Relaxed structures: PaIr3

In strained PaIr3, one Ir atom in 24 (site 2 of 2) was replaced by Ni, Ru or Ag. All runs used one cell of 32 atoms, in which the atoms and the lattice normal to the strained plane relaxed.

PaIr3 (P4/mmm), under +2.4% of biaxial strain in the (001) plane, relaxed in r2SCAN:
{"group": "P4/mmm", "cell": {"a": 4.134, "c": 4.004}, "sites": [["Ir", "1c", 0.5, 0.5, 0], ["Ir", "2e", 0, 0.5, 0.5], ["Pa", "1a", 0, 0, 0]]}

Ni substituting for Ir (site 2 of 2) in PaIr3 (P4/mmm), under +2.4% of biaxial strain in the (001) plane, 1 in 24, relaxed in PBEsol:
{"group": "I4/mmm", "cell": {"a": 8.269, "c": 15.75}, "sites": [["Ir", "2a", 0, 0, 0], ["Ir", "4c", 0, 0.5, 0], ["Ir", "4d", 0, 0.5, 0.25], ["Ir", "4e", 0, 0, 0.2506], ["Ir", "16n", 0, 0.2479, 0.3756], ["Ir", "16n", 0, 0.2498, 0.1248], ["Ni", "2b", 0, 0, 0.5], ["Pa", "8f", 0.25, 0.25, 0.25], ["Pa", "8h", 0.2492, 0.2492, 0.5]]}

Ni substituting for Ir (site 2 of 2) in PaIr3 (P4/mmm), under +2.4% of biaxial strain in the (001) plane, 1 in 24, relaxed in r2SCAN:
{"group": "I4/mmm", "cell": {"a": 8.269, "c": 15.945}, "sites": [["Ir", "2a", 0, 0, 0], ["Ir", "4c", 0, 0.5, 0], ["Ir", "4d", 0, 0.5, 0.25], ["Ir", "4e", 0, 0, 0.2507], ["Ir", "16n", 0, 0.2479, 0.3757], ["Ir", "16n", 0, 0.2498, 0.1248], ["Ni", "2b", 0, 0, 0.5], ["Pa", "8f", 0.25, 0.25, 0.25], ["Pa", "8h", 0.2493, 0.2493, 0.5]]}

Ru substituting for Ir (site 2 of 2) in PaIr3 (P4/mmm), under +2.4% of biaxial strain in the (001) plane, 1 in 24, relaxed in PBEsol:
{"group": "I4/mmm", "cell": {"a": 8.269, "c": 15.814}, "sites": [["Ir", "2a", 0, 0, 0], ["Ir", "4c", 0, 0.5, 0], ["Ir", "4d", 0, 0.5, 0.25], ["Ir", "4e", 0, 0, 0.2499], ["Ir", "16n", 0, 0.25, 0.3749], ["Ir", "16n", 0, 0.2501, 0.1249], ["Pa", "8f", 0.25, 0.25, 0.25], ["Pa", "8h", 0.2482, 0.2482, 0.5], ["Ru", "2b", 0, 0, 0.5]]}

Ru substituting for Ir (site 2 of 2) in PaIr3 (P4/mmm), under +2.4% of biaxial strain in the (001) plane, 1 in 24, relaxed in r2SCAN:
{"group": "I4/mmm", "cell": {"a": 8.269, "c": 16.017}, "sites": [["Ir", "2a", 0, 0, 0], ["Ir", "4c", 0, 0.5, 0], ["Ir", "4d", 0, 0.5, 0.25], ["Ir", "4e", 0, 0, 0.25], ["Ir", "16n", 0, 0.2501, 0.3749], ["Ir", "16n", 0, 0.2501, 0.1249], ["Pa", "8f", 0.25, 0.25, 0.25], ["Pa", "8h", 0.2481, 0.2481, 0.5], ["Ru", "2b", 0, 0, 0.5]]}

Ag substituting for Ir (site 2 of 2) in PaIr3 (P4/mmm), under +2.4% of biaxial strain in the (001) plane, 1 in 24, relaxed in PBEsol:
{"group": "I4/mmm", "cell": {"a": 8.269, "c": 15.817}, "sites": [["Ag", "2b", 0, 0, 0.5], ["Ir", "2a", 0, 0, 0], ["Ir", "4c", 0, 0.5, 0], ["Ir", "4d", 0, 0.5, 0.25], ["Ir", "4e", 0, 0, 0.2511], ["Ir", "16n", 0, 0.2496, 0.1253], ["Ir", "16n", 0, 0.251, 0.3745], ["Pa", "8f", 0.25, 0.25, 0.25], ["Pa", "8h", 0.246, 0.246, 0]]}

Ag substituting for Ir (site 2 of 2) in PaIr3 (P4/mmm), under +2.4% of biaxial strain in the (001) plane, 1 in 24, relaxed in r2SCAN:
{"group": "I4/mmm", "cell": {"a": 8.269, "c": 16.014}, "sites": [["Ag", "2b", 0, 0, 0.5], ["Ir", "2a", 0, 0, 0], ["Ir", "4c", 0, 0.5, 0], ["Ir", "4d", 0, 0.5, 0.25], ["Ir", "4e", 0, 0, 0.251], ["Ir", "16n", 0, 0.2496, 0.1253], ["Ir", "16n", 0, 0.251, 0.3744], ["Pa", "8f", 0.25, 0.25, 0.25], ["Pa", "8h", 0.2458, 0.2458, 0]]}
